Relaxed structures: ZrTiSi2O8

In ZrTiSi2O8, every Ti atom was replaced by Nb or Hf. Each began in the structure of ZrTiSi2O8, and the atoms and the lattice relaxed within its symmetry.

HfZrSi2O8 (P1), relaxed in PBE (VASP):
12
Lattice="2.9284 -5.0724 -0.0003 2.9293 5.073 0 -0.0003 0.0004 9.4941" pbc="T T T"
Si 2.91 -1.689 1.613
O 1.564 -2.449 2.138
O 2.895 -0.141 2.131
O 4.227 -2.447 2.207
Zr 2.91 1.693 2.807
O 2.949 1.669 4.769
Hf 2.948 1.69 6.712
O 1.611 -2.454 7.318
O 4.281 -2.455 7.312
O 2.947 -0.142 7.351
Si 2.947 -1.692 7.865
O 2.956 -1.722 9.487

ZrNbSi2O8 (P1), held on the lattice of ZrTiSi2O8, relaxed in PBE (VASP):
12
Lattice="2.8396 -4.9182 0.0026 2.8397 4.9183 0.0119 0.0236 0.0088 9.3475" pbc="T T T"
Si 2.977 -1.889 1.574
O 1.476 -2.363 1.988
O 1.213 1.904 2.053
O 3.322 -0.471 2.302
Zr 2.951 1.39 2.786
O 2.932 1.597 4.758
Nb 2.715 1.908 6.611
O 3.889 -2.079 6.802
O 1.282 -1.978 7.389
O 2.754 0.22 7.504
Si 2.756 -1.39 7.761
O 3.124 -1.709 9.306
